Li2ZnPbO4 (I-42m)

This crystal was derived from Li2CdPbO4 (I-42m) by replacing Cd by Zn.

How was it computed?
Structure relaxed by HSE06 in the program VASP. Also run on that structure: G0W0@HSE06 (VASP).

Computing times, on virtual CPUs of a shared Intel Xeon server
Method | k-points | One run
HSE06 (VASP) | 3×3×3 | 13 min on 1 CPU
r2SCAN (VASP) | 7×7×7 | 5.4 min on 2 CPUs
TASK (VASP) | 7×7×7 | 6.3 min on 1 CPU
r2SCANh (VASP) | 4×4×4 | 15 min on 6 CPUs
G0W0@HSE06 (VASP) | 3×3×3 | 17 min on 16 CPUs
evGW@r2SCAN (VASP) | 3×3×3 | 7.4 min on 16 CPUs
One run is the wall time to compute the 8-atom cell from scratch, at fixed geometry with those k-points, plus any analysis of its bands, orbitals and charges, which differs between methods. Semilocal runs correct the energies, forces and stresses of HSE06 (VASP) for a coarse k-mesh, and a single run's time leaves them out.

The cell's proportions changed by 28% as it relaxed. The G0W0@HSE06 gap is rough, as its basis and k-mesh aren't fully converged. Spin-orbit coupling is left out of the properties listed below, though the crystal holds Pb. The HSE06 k-mesh is coarse, which can put its gap about 0.05 eV off.

Where are the atoms?
data_Li2ZnPbO4
_symmetry_space_group_name_H-M 'I-42m'
_symmetry_Int_Tables_number 121
_cell_length_a 4.701
_cell_length_b 4.701
_cell_length_c 8.903
_cell_angle_alpha 90
_cell_angle_beta 90
_cell_angle_gamma 90
loop_
_atom_site_label
_atom_site_fract_x
_atom_site_fract_y
_atom_site_fract_z
Li1 0 0.5 0.25
O1 0.2425 0.2425 0.3708
Zn1 0 0 0.5
Pb1 0 0 0

What does the calculation predict?
Property | Method and value
Band gap (eV) | HSE06 gives 2.39, G0W0@HSE06 gives 3.07
Formation energy (eV/atom) | HSE06 gives −1.475
Volume per atom (Å³) | HSE06 gives 12.29

In HSE06 the gap is direct; the valence edge is mainly O p; the conduction edge is mainly O p and Pb s. evGW@r2SCAN tends to overestimate gaps. The self-consistent evGW@r2SCAN in the program VASP gives a band gap of 3.09 eV. Local-orbital PBEsol in the program SIESTA disagrees on the band gap, giving 0.82 eV. PBEsol in the program VASP disagrees on the band gap, giving 0.82 eV.

What is known of its stability?
At 0 K, PBEsol in the program VASP finds no imaginary vibration at the zone centre.